Relaxed structures: Ba2PtO2F2

In Ba2PtO2F2, every Ba atom was replaced by Sr or Pb. Each began in the structure of Ba2PtO2F2, and the atoms and the lattice relaxed within its symmetry.

Sr2PtO2F2 (I4/mmm), unstable to distortion according to a learned potential, relaxed in PBEsol (Quantum ESPRESSO):
{"group": "I4/mmm", "cell": {"a": 4.032, "c": 12.732}, "sites": [["F", "4d", 0, 0.5, 0.25], ["O", "4c", 0, 0.5, 0], ["Pt", "2a", 0, 0, 0], ["Sr", "4e", 0, 0, 0.3614]]}

Pb2PtO2F2 (I4/mmm), unstable to distortion according to a learned potential, relaxed in PBEsol (Quantum ESPRESSO):
{"group": "I4/mmm", "cell": {"a": 4.055, "c": 13.193}, "sites": [["F", "4d", 0, 0.5, 0.25], ["O", "4c", 0, 0.5, 0], ["Pb", "4e", 0, 0, 0.3638], ["Pt", "2a", 0, 0, 0]]}

Pb2PtO2F2 (I4/mmm), held on the lattice of Ba2PtO2F2, relaxed in r2SCAN (VASP):
{"group": "I4/mmm", "cell": {"a": 4.146, "c": 14.153}, "sites": [["F", "4d", 0, 0.5, 0.25], ["O", "4c", 0, 0.5, 0], ["Pb", "4e", 0, 0, 0.3638], ["Pt", "2a", 0, 0, 0]]}

Pb2PtO2F2 (I4/mmm), held on the lattice of Ba2PtO2F2, relaxed in PBEsol (Quantum ESPRESSO):
{"group": "I4/mmm", "cell": {"a": 4.119, "c": 14.116}, "sites": [["F", "4d", 0, 0.5, 0.25], ["O", "4c", 0, 0.5, 0], ["Pb", "4e", 0, 0, 0.3637], ["Pt", "2a", 0, 0, 0]]}
